Relaxed structures: SiC

In SiC, every Si atom was replaced by Ge or Sn. Each began in the structure of SiC, and the atoms and the lattice relaxed within its symmetry.

SiC (P63/mmc), unstable to distortion according to a learned potential, relaxed in r2SCAN+D3(BJ) (VASP):
{"group": "P6_3/mmc", "cell": {"a": 3.072, "c": 7.918}, "sites": [["C", "2b", 0, 0, 0.25], ["Si", "2c", "1/3", "2/3", 0.25]]}

SiC (P63/mmc), unstable to distortion according to a learned potential, relaxed in LDA (CP2K):
{"group": "P6_3/mmc", "cell": {"a": 3.057, "c": 7.893}, "sites": [["C", "2b", 0, 0, 0.25], ["Si", "2c", "1/3", "2/3", 0.25]]}

GeC (P63/mmc), unstable to distortion according to a learned potential, relaxed in LDA (CP2K):
{"group": "P6_3/mmc", "cell": {"a": 3.168, "c": 7.93}, "sites": [["C", "2b", 0, 0, 0.25], ["Ge", "2c", "1/3", "2/3", 0.25]]}

SnC (P63/mmc), unstable to distortion according to a learned potential, relaxed in r2SCAN+D3(BJ) (VASP):
{"group": "P6_3/mmc", "cell": {"a": 3.565, "c": 8.294}, "sites": [["C", "2b", 0, 0, 0.25], ["Sn", "2c", "1/3", "2/3", 0.25]]}

SnC (P63/mmc), unstable to distortion according to a learned potential, relaxed in PBE+D3(BJ) (VASP):
{"group": "P6_3/mmc", "cell": {"a": 3.578, "c": 8.022}, "sites": [["C", "2b", 0, 0, 0.25], ["Sn", "2c", "1/3", "2/3", 0.25]]}

SnC (P63/mmc), unstable to distortion according to a learned potential, relaxed in LDA (CP2K):
{"group": "P6_3/mmc", "cell": {"a": 3.501, "c": 8.343}, "sites": [["C", "2b", 0, 0, 0.25], ["Sn", "2c", "1/3", "2/3", 0.25]]}
